Relaxed structures: YbSi

A uniaxial stress strained YbSi along [100]. Positive strain is tensile. The atoms and the rest of the lattice relaxed, so that the only stress is the imposed one.

YbSi (Cmcm), relaxed in r2SCAN+D3(BJ) (VASP):
{"group": "Cmcm", "cell": {"a": 4.461, "b": 10.454, "c": 3.848}, "sites": [["Si", "4c", 0, 0.4304, 0.25], ["Yb", "4c", 0, 0.1383, 0.25]]}

YbSi (Cmcm), -0.8% uniaxial strain along [100], relaxed in r2SCAN (VASP):
{"group": "Cmcm", "cell": {"a": 4.457, "b": 10.563, "c": 3.874}, "sites": [["Si", "4c", 0, 0.4309, 0.25], ["Yb", "4c", 0, 0.1384, 0.25]]}

YbSi (Cmcm), -0.8% uniaxial strain along [100], relaxed in PBEsol (VASP):
{"group": "Cmcm", "cell": {"a": 4.391, "b": 10.554, "c": 3.84}, "sites": [["Si", "4c", 0, 0.4305, 0.25], ["Yb", "4c", 0, 0.1399, 0.25]]}

YbSi (Cmcm), -0.8% uniaxial strain along [100], relaxed in r2SCAN+D3(BJ) (VASP):
{"group": "Cmcm", "cell": {"a": 4.425, "b": 10.481, "c": 3.853}, "sites": [["Si", "4c", 0, 0.4307, 0.25], ["Yb", "4c", 0, 0.1387, 0.25]]}

YbSi (Cmcm), +0.8% uniaxial strain along [100], relaxed in r2SCAN (VASP):
{"group": "Cmcm", "cell": {"a": 4.529, "b": 10.509, "c": 3.863}, "sites": [["Si", "4c", 0, 0.4304, 0.25], ["Yb", "4c", 0, 0.1377, 0.25]]}

YbSi (Cmcm), +0.8% uniaxial strain along [100], relaxed in PBEsol (VASP):
{"group": "Cmcm", "cell": {"a": 4.462, "b": 10.502, "c": 3.829}, "sites": [["Si", "4c", 0, 0.43, 0.25], ["Yb", "4c", 0, 0.1391, 0.25]]}

YbSi (Cmcm), +0.8% uniaxial strain along [100], relaxed in r2SCAN+D3(BJ) (VASP):
{"group": "Cmcm", "cell": {"a": 4.497, "b": 10.428, "c": 3.842}, "sites": [["Si", "4c", 0, 0.4301, 0.25], ["Yb", "4c", 0, 0.1379, 0.25]]}

YbSi (Cmcm), +1.6% uniaxial strain along [100], relaxed in r2SCAN (VASP):
{"group": "Cmcm", "cell": {"a": 4.565, "b": 10.485, "c": 3.858}, "sites": [["Si", "4c", 0, 0.4302, 0.25], ["Yb", "4c", 0, 0.1373, 0.25]]}

YbSi (Cmcm), +1.6% uniaxial strain along [100], relaxed in PBEsol (VASP):
{"group": "Cmcm", "cell": {"a": 4.497, "b": 10.477, "c": 3.824}, "sites": [["Si", "4c", 0, 0.4297, 0.25], ["Yb", "4c", 0, 0.1387, 0.25]]}

YbSi (Cmcm), +1.6% uniaxial strain along [100], relaxed in r2SCAN+D3(BJ) (VASP):
{"group": "Cmcm", "cell": {"a": 4.533, "b": 10.404, "c": 3.837}, "sites": [["Si", "4c", 0, 0.4299, 0.25], ["Yb", "4c", 0, 0.1375, 0.25]]}

YbSi (Cmcm), +1.6% uniaxial strain along [100], other dimensions held, relaxed in r2SCAN (VASP):
{"group": "Cmcm", "cell": {"a": 4.565, "b": 10.532, "c": 3.87}, "sites": [["Si", "4c", 0, 0.4304, 0.25], ["Yb", "4c", 0, 0.1373, 0.25]]}

YbSi (Cmcm), +1.6% uniaxial strain along [100], other dimensions held, relaxed in PBEsol (VASP):
{"group": "Cmcm", "cell": {"a": 4.497, "b": 10.529, "c": 3.834}, "sites": [["Si", "4c", 0, 0.43, 0.25], ["Yb", "4c", 0, 0.1388, 0.25]]}

YbSi (Cmcm), +1.6% uniaxial strain along [100], other dimensions held, relaxed in r2SCAN+D3(BJ) (VASP):
{"group": "Cmcm", "cell": {"a": 4.533, "b": 10.452, "c": 3.848}, "sites": [["Si", "4c", 0, 0.4301, 0.25], ["Yb", "4c", 0, 0.1375, 0.25]]}
